Crystal record: Ag8In3Sn (R3m)

Ag8In3Sn was built from Cu8In3Sn (R3m) by replacing Cu by Ag.

Method
The DFT code relaxed the cell in r2SCAN, with the DFT code's soft PAW datasets, plane waves to 500 eV, Gaussian smearing of 0.1 eV. A copy was also relaxed with PBEsol, the machine-learned potential PET-MAD-S 1.6 and the hybrid HSE03.

Computing times, on virtual CPUs of a shared AMD EPYC server
Method | k-points | One run
r2SCAN | 7×7×7 | 2.7 min on 1 CPU
PBEsol | 7×7×7 | 98 s on 1 CPU
HSE03 | 7×7×7 | 72 s on 16 CPUs
HSE06 | 7×7×7 | 71 s on 16 CPUs
PET-MAD-S 1.6 | n/a | under 1 s on 1 CPU
One run is the wall time to compute the 12-atom cell from scratch, at fixed geometry with those k-points, plus any analysis of its bands, orbitals and charges, which differs between methods.

A machine-learned potential finds that this structure, once disturbed, distorts and gains at least 13 meV per atom. HSE03 tends to make a metal's bands too wide and its moments too large, so a GGA is often nearer to measurement. HSE03 is the screened hybrid HSE with about the range that was first printed for it, which is shorter than HSE06's. The density of states is a broadened average over interpolated bands, and can be 20% or more from the value at the Fermi level itself.

Structure
The crystal is trigonal (R3m). Its primitive cell in POSCAR format:
Ag8In3Sn
1.0
2.7776 4.811 0
-2.7776 4.811 0
0 -3.2073 9.0351
Ag In Sn
8 3 1
Direct
0.9999 0.9999 0.9998
0.5 0.5 0.5
0.75 0.249 0.749
0.249 0.75 0.749
0.75 0.75 0.749
0.2501 0.7509 0.2512
0.7509 0.2501 0.2512
0.2501 0.2501 0.2512
0.8112 0.8112 0.4337
0.3148 0.3148 0.9443
0.189 0.189 0.5669
0.6856 0.6856 0.0568

Properties
Method | Formation energy (eV/atom) | Volume per atom (Å³) | Density of states within 0.4 eV of E_F (states/eV per atom) | Highest phonon at Γ (cm⁻¹)
r2SCAN | 0.056 | 20.12 | 0.33 | n/a
PBEsol | 0.018 | 19.46 | 0.34 | 248
PET-MAD-S 1.6 | 0.057 | 20.22 | n/a | 230
HSE03 | n/a | 20.57 | 0.31 | n/a

It has no band gap in r2SCAN. It has none in HSE03 or HSE06 either.

Stability
At 0 K, PBEsol finds it unstable, with imaginary vibration at the zone centre (down to 50i cm⁻¹). In r2SCAN it is unstable against its elements.